Tetragonal Cu2HgZrSe4 from first principles

This crystal was derived from Cu2HgSnSe4 (I-42m) by replacing Sn by Zr.

How was it computed?
VASP relaxed the cell in PBEsol, with PBE PAW potentials (Cu, Se, Zr_sv, Hg), a 500 eV cutoff, Gaussian smearing of 0.02 eV. A copy was also relaxed with the machine-learned potential SevenNet-0.

Computing times, on virtual CPUs of a shared server
Method | k-points | One run
PBEsol (VASP) | 6×6×6 | 2.6 min on 1 CPU
SevenNet-0 | n/a | under 1 s on 1 CPU
One run is the wall time to compute the 8-atom cell from scratch, at fixed geometry with those k-points, plus any analysis of its bands, orbitals and charges, which differs between methods.

Spin-orbit coupling is left out of the properties listed below, though the crystal holds Hg.

Where are the atoms?
data_Cu2HgZrSe4
_symmetry_space_group_name_H-M 'I-42m'
_symmetry_Int_Tables_number 121
_cell_length_a 5.769
_cell_length_b 5.769
_cell_length_c 11.536
_cell_angle_alpha 90
_cell_angle_beta 90
_cell_angle_gamma 90
loop_
_atom_site_label
_atom_site_fract_x
_atom_site_fract_y
_atom_site_fract_z
Cu1 0 0.5 0.25
Se1 0.2587 0.2587 0.1407
Zr1 0 0 0.5
Hg1 0 0 0

Zr has 4 Se at 2.55 Å; Cu has 4 Se at 2.40 Å; Hg has 4 Se at 2.66 Å.

What does the calculation predict?
Property | Method and value
Band gap (eV) | PBEsol gives 0.35
Formation energy (eV/atom) | PBEsol gives −0.480, SevenNet-0 gives −0.493
Volume per atom (Å³) | PBEsol gives 23.99, SevenNet-0 gives 25.68
Bulk modulus (GPa) | PBEsol gives 66, SevenNet-0 gives 50
Harmonic-mean electron mass (m_e) | PBEsol gives 0.533
Shear modulus (GPa) | PBEsol gives 10, SevenNet-0 gives 9

In PBEsol the gap is indirect; the valence edge is mainly Cu d and Se p; the conduction edge is mainly Zr d and Hg s.

What is known of its stability?
At 0 K, PBEsol finds no imaginary vibration at the zone centre, though SevenNet-0 finds a vibration that is very soft or unstable.